Relaxed structures: SnWO5

Biaxial strain was applied to SnWO5 in the (100) plane. Positive strain is tensile. Indices refer to the conventional cell of the ordered crystal (Pmc21). The atoms and the rest of the lattice relaxed, so that the only stress is the imposed one.

SnWO5 (Pmc21), +1% biaxial strain in the (100) plane, relaxed in PBEsol (GPAW) (doubtful):
{"group": "Pmc2_1", "cell": {"a": 3.548, "b": 5.238, "c": 12.675}, "sites": [["O", "2a", 0, 0.0431, 0.3629], ["O", "2a", 0, 0.4988, 0.6308], ["O", "2b", 0.5, 0.0152, 0.7189], ["O", "2b", 0.5, 0.2133, 0.4925], ["O", "2b", 0.5, 0.4732, 0.3022], ["Sn", "2b", 0.5, 0.3433, 0.6434], ["W", "2b", 0.5, 0.1593, 0.3493]]}

SnWO5 (Pmc21), +2% biaxial strain in the (100) plane, relaxed in PBEsol (GPAW) (doubtful):
{"group": "Pmc2_1", "cell": {"a": 3.553, "b": 5.29, "c": 12.801}, "sites": [["O", "2a", 0, 0.0501, 0.3626], ["O", "2a", 0, 0.4879, 0.6322], ["O", "2b", 0.5, 0.013, 0.7204], ["O", "2b", 0.5, 0.2176, 0.4914], ["O", "2b", 0.5, 0.4726, 0.3009], ["Sn", "2b", 0.5, 0.3347, 0.6433], ["W", "2b", 0.5, 0.1636, 0.3492]]}

SnWO5 (Pmc21), +3% biaxial strain in the (100) plane, relaxed in PBEsol (GPAW) (doubtful):
{"group": "Pmc2_1", "cell": {"a": 3.553, "b": 5.342, "c": 12.926}, "sites": [["O", "2a", 0, 0.0527, 0.3629], ["O", "2a", 0, 0.4802, 0.633], ["O", "2b", 0.5, 0.0143, 0.7221], ["O", "2b", 0.5, 0.2205, 0.4905], ["O", "2b", 0.5, 0.4683, 0.2996], ["Sn", "2b", 0.5, 0.3285, 0.6427], ["W", "2b", 0.5, 0.1647, 0.3493]]}

SnWO5 (Pmc21), +3% biaxial strain in the (100) plane, other dimensions held, relaxed in PBEsol (GPAW) (doubtful):
{"group": "Pmc2_1", "cell": {"a": 3.541, "b": 5.342, "c": 12.926}, "sites": [["O", "2a", 0, 0.0481, 0.3635], ["O", "2a", 0, 0.4831, 0.6325], ["O", "2b", 0.5, 0.0158, 0.722], ["O", "2b", 0.5, 0.2205, 0.4905], ["O", "2b", 0.5, 0.4659, 0.2995], ["Sn", "2b", 0.5, 0.3299, 0.6426], ["W", "2b", 0.5, 0.1626, 0.3494]]}
